Relaxed structures: C2H9N4O4P

In C2H9N4O4P, every O atom was replaced by S, Se or Te. Each began in the structure of C2H9N4O4P, and the atoms and the lattice relaxed within its symmetry.

C2H9N4O4P (Cc), relaxed in rVV10:
{"group": "Cc", "cell": {"a": 6.641, "b": 6.699, "c": 16.383, "beta": 96.37}, "sites": [["C", "4a", 0.144, 0.019, 0.2974], ["C", "4a", 0.4057, 0.0603, 0.7078], ["H", "4a", 0.0817, 0.3411, 0.1237], ["H", "4a", 0.0876, 0.0904, 0.6803], ["H", "4a", 0.2024, 0.455, 0.4784], ["H", "4a", 0.2244, 0.1346, 0.4115], ["H", "4a", 0.2838, 0.0985, 0.0122], ["H", "4a", 0.3176, 0.2029, 0.5959], ["H", "4a", 0.3379, 0.4841, 0.2572], ["H", "4a", 0.3932, 0.446, 0.8589], ["H", "4a", 0.4265, 0.0784, 0.3504], ["N", "4a", 0.2037, 0.044, 0.7243], ["N", "4a", 0.2774, 0.0729, 0.3606], ["N", "4a", 0.4338, 0.1492, 0.6364], ["N", "4a", 0.4463, 0.4774, 0.8039], ["O", "4a", 0.049, 0.4971, 0.757], ["O", "4a", 0.1066, 0.251, 0.5024], ["O", "4a", 0.2711, 0.4226, 0.9565], ["O", "4a", 0.3697, 0.357, 0.1112], ["P", "4a", 0.3903, 0.2795, 0.0254]]}
